Relaxed structures: CdSiAs2

In CdSiAs2, one Cd atom in 8 was replaced by Be, Sr or Er. All runs used one cell of 32 atoms, in which the atoms and the lattice relaxed.

Be substituting for Cd in CdSiAs2 (I-42d), 1 in 8, relaxed in HSE06 (VASP):
{"group": "I-4", "cell": {"a": 8.246, "c": 21.933}, "sites": [["As", "8g", 0.0186, 0.2705, 0.9362], ["As", "8g", 0.0191, 0.7722, 0.689], ["As", "8g", 0.0206, 0.2495, 0.445], ["As", "8g", 0.0213, 0.7658, 0.1845], ["Be", "2b", 0, 0, 0.5], ["Cd", "2a", 0, 0, 0], ["Cd", "2c", 0, 0.5, 0.25], ["Cd", "2d", 0, 0.5, 0.75], ["Cd", "8g", 0.2417, 0.7524, 0.3767], ["Si", "4e", 0, 0, 0.2466], ["Si", "4f", 0, 0.5, 0.5015], ["Si", "8g", 0.2443, 0.755, 0.6232]]}

Be substituting for Cd in CdSiAs2 (I-42d), 1 in 8, relaxed in PBEsol (VASP):
{"group": "I-4", "cell": {"a": 8.219, "c": 21.943}, "sites": [["As", "8g", 0.0162, 0.2685, 0.9361], ["As", "8g", 0.0173, 0.7706, 0.689], ["As", "8g", 0.0193, 0.7637, 0.1844], ["As", "8g", 0.0195, 0.2476, 0.4454], ["Be", "2b", 0, 0, 0.5], ["Cd", "2a", 0, 0, 0], ["Cd", "2c", 0, 0.5, 0.25], ["Cd", "2d", 0, 0.5, 0.75], ["Cd", "8g", 0.2403, 0.7526, 0.3768], ["Si", "4e", 0, 0, 0.2464], ["Si", "4f", 0, 0.5, 0.5016], ["Si", "8g", 0.2443, 0.7551, 0.6231]]}

Be substituting for Cd in CdSiAs2 (I-42d), 1 in 8, relaxed in r2SCAN (VASP):
{"group": "I-4", "cell": {"a": 8.261, "c": 21.917}, "sites": [["As", "8g", 0.0183, 0.2702, 0.9362], ["As", "8g", 0.0189, 0.772, 0.689], ["As", "8g", 0.0205, 0.2497, 0.4449], ["As", "8g", 0.0211, 0.7656, 0.1845], ["Be", "2b", 0, 0, 0.5], ["Cd", "2a", 0, 0, 0], ["Cd", "2c", 0, 0.5, 0.25], ["Cd", "2d", 0, 0.5, 0.75], ["Cd", "8g", 0.2414, 0.7522, 0.3767], ["Si", "4e", 0, 0, 0.2466], ["Si", "4f", 0, 0.5, 0.5016], ["Si", "8g", 0.2444, 0.7548, 0.6232]]}

Sr substituting for Cd in CdSiAs2 (I-42d), 1 in 8, relaxed in HSE06 (VASP):
{"group": "I-4", "cell": {"a": 8.514, "c": 21.658}, "sites": [["As", "8g", 0.0203, 0.775, 0.1902], ["As", "8g", 0.0208, 0.2715, 0.9387], ["As", "8g", 0.0217, 0.7696, 0.6859], ["As", "8g", 0.0253, 0.2874, 0.4306], ["Cd", "2a", 0, 0, 0], ["Cd", "2c", 0, 0.5, 0.25], ["Cd", "2d", 0, 0.5, 0.75], ["Cd", "8g", 0.2465, 0.7532, 0.8742], ["Si", "4e", 0, 0, 0.253], ["Si", "4f", 0, 0.5, 0.0024], ["Si", "8g", 0.2446, 0.2452, 0.8735], ["Sr", "2b", 0, 0, 0.5]]}

Sr substituting for Cd in CdSiAs2 (I-42d), 1 in 8, relaxed in PBEsol (VASP):
{"group": "I-4", "cell": {"a": 8.481, "c": 21.681}, "sites": [["As", "8g", 0.018, 0.7731, 0.1903], ["As", "8g", 0.0187, 0.2696, 0.9389], ["As", "8g", 0.0195, 0.7673, 0.6859], ["As", "8g", 0.0237, 0.286, 0.4301], ["Cd", "2a", 0, 0, 0], ["Cd", "2c", 0, 0.5, 0.25], ["Cd", "2d", 0, 0.5, 0.75], ["Cd", "8g", 0.2463, 0.753, 0.8743], ["Si", "4e", 0, 0, 0.2532], ["Si", "4f", 0, 0.5, 0.0026], ["Si", "8g", 0.2439, 0.245, 0.8733], ["Sr", "2b", 0, 0, 0.5]]}

Sr substituting for Cd in CdSiAs2 (I-42d), 1 in 8, relaxed in r2SCAN (VASP):
{"group": "I-4", "cell": {"a": 8.538, "c": 21.587}, "sites": [["As", "8g", 0.0203, 0.7748, 0.1903], ["As", "8g", 0.0206, 0.2713, 0.9388], ["As", "8g", 0.0214, 0.7693, 0.6859], ["As", "8g", 0.0248, 0.2873, 0.4304], ["Cd", "2a", 0, 0, 0], ["Cd", "2c", 0, 0.5, 0.25], ["Cd", "2d", 0, 0.5, 0.75], ["Cd", "8g", 0.2461, 0.7533, 0.8741], ["Si", "4e", 0, 0, 0.253], ["Si", "4f", 0, 0.5, 0.0026], ["Si", "8g", 0.2448, 0.2453, 0.8736], ["Sr", "2b", 0, 0, 0.5]]}
